Sr3Lu4O9 (R3)

This crystal was built from Ba3Lu4O9 (R3) by replacing Ba by Sr.

HSE06: hybrid DFT (VASP), gave the structure
r2SCAN: meta-GGA DFT (VASP), relaxed for itself
MACE-MPA-0: machine-learned potential, relaxed for itself
PBEsol: plane-wave DFT (VASP), relaxed for itself

Computing times, on virtual CPUs of a shared AMD EPYC server
Method | k-points | One run
HSE06 (VASP) | 2×2×2 | 15 min on 16 CPUs
PBEsol (VASP) | 6×6×6 | 3.1 min on 16 CPUs
r2SCAN (VASP) | 6×6×6 | 5.9 min on 16 CPUs
MACE-MPA-0 | n/a | under 1 s on 1 CPU
One run is the wall time to compute the 16-atom cell from scratch, at fixed geometry with those k-points, plus any analysis of its bands, orbitals and charges, which differs between methods. Semilocal runs correct the energies, forces and stresses of HSE06 (VASP) for a coarse k-mesh, and a single run's time leaves them out.

The HSE06 k-mesh is coarse, which can put its gap about 0.1 eV off.

Trigonal, R3 (No. 146, hexagonal axes), with a = 5.882 Å, c = 24.869 Å
O 9b (0.3283, 0.2492, 0.0857), 9b (0.0801, 0.3456, 0.3111), 9b (0.2604, 0.3105, 0.2023)
Sr 3a (0, 0, 0.0046), 3a (0, 0, 0.8334), 3a (0, 0, 0.4007)
Lu 3a (0, 0, 0.7022), 3a (0, 0, 0.5767), 3a (0, 0, 0.2631), 3a (0, 0, 0.1385)

Sr has 6 O at 2.48 to 2.89 Å; Lu has 6 O at 2.17 to 2.41 Å.

Property | Method and value
Band gap (eV) | HSE06 gives 4.99, r2SCAN gives 3.81, PBEsol gives 3.23
Formation energy (eV/atom) | HSE06 gives −3.347, r2SCAN gives −3.533, MACE-MPA-0 gives −3.460, PBEsol gives −3.308
Volume per atom (Å³) | HSE06 gives 15.52, r2SCAN gives 15.45, MACE-MPA-0 gives 15.48, PBEsol gives 15.18
Bulk modulus (GPa) | MACE-MPA-0 gives 118
Harmonic-mean electron mass (m_e) | r2SCAN gives 0.418, PBEsol gives 0.387
Harmonic-mean hole mass (m_e) | r2SCAN gives 1.29, PBEsol gives 1.20

In HSE06 the gap is direct.

At 0 K, MACE-MPA-0 finds no imaginary vibration in a supercell of 64 atoms.